Crystal record: TaV2Pd9 (P-3m1)

TaV2Pd9 was built from VPd3 (Pm-3m) by replacing 33.3% of the V by Ta in an ordered pattern.

Structure relaxed by r2SCAN in our DFT code. Also run on that structure: PBEsol+SOC (VASP). Relaxed separately: the hybrid HSE06 (our DFT code) and PBEsol (our DFT code).

Computing times, on virtual CPUs of a shared AMD EPYC server
Method | k-points | One run
r2SCAN (our DFT code) | 7×7×5 | 2.9 min on 1 CPU
PBEsol (our DFT code) | 7×7×5 | 93 s on 1 CPU
PBEsol+SOC (VASP) | 7×7×5 | not given
MVS (VASP) | 7×7×5 | not given
LAK (VASP) | 7×7×5 | not given
HSE06 (our DFT code) | 7×7×5 | 94 s on 16 CPUs
PBEsol+DMFT (w2dynamics) | 8×8×6 | not given
One run is the wall time to compute the 12-atom cell from scratch, at fixed geometry with those k-points, plus any analysis of its bands, orbitals and charges, which differs between methods. DMFT's k-points and times are for primitive cells, which can have fewer atoms, and one run covers its bands and all the iterations of its loop.

r2SCAN tends to overstate a metal's moments. HSE06 tends to make a metal's bands too wide and its moments too large, so a GGA is often nearer to measurement. The density of states is a broadened average over interpolated bands, and can be 20% or more from the value at the Fermi level itself. Bulk TaV2Pd9 was computed with parallel spins. At its relaxed geometry under PBEsol, the lower of two antiparallel starts ends about 90 meV per magnetic atom higher, and no other order was tried.

Trigonal, P-3m1 (No. 164), with a = 5.523 Å, c = 6.752 Å
Ta 1a (0, 0, 0)
V 2d (2/3, 1/3, 0.332)
Pd 3e (0, 1/2, 0), 6i (0.1660, 0.3321, 0.332)

Property | r2SCAN | HSE06 | PBEsol | PBEsol+SOC
Formation energy (eV/atom) | −0.360 | −0.574 | −0.328 | n/a
Spin moment per atom (μB) | 0.31 | 0.34 | 0.29 | 0.30
Volume per atom (Å³) | 14.87 | 14.93 | 14.48 | n/a
Bulk modulus (GPa) | n/a | n/a | 215 | n/a
Density of states within 0.4 eV of E_F (states/eV per atom) | 0.49 | 0.21 | 0.76 | 0.79
Shear modulus (GPa) | n/a | n/a | 100 | n/a
Debye temperature from elasticity (K) | n/a | n/a | 396 | n/a

It has no band gap in r2SCAN, and the states at the Fermi level are mainly V d and Pd d. It has none in HSE06 either. The machine-learned potential SevenNet-0 disagrees on the shear modulus, giving 50 GPa. Dynamical mean-field theory (PBEsol+DMFT in w2dynamics; U = 5.1 eV and J = 0.7 eV on Pd d; U = 4.9 eV and J = 0.64 eV on V d) describes the paramagnet at 600 K. Such results depend on U and J. The paramagnet is a metal whose carriers scatter strongly off the large moments of V, so no mass enhancement is given. It has unscreened d moments of up to 2.3 μB.

At 0 K, r2SCAN finds no imaginary vibration at the zone centre.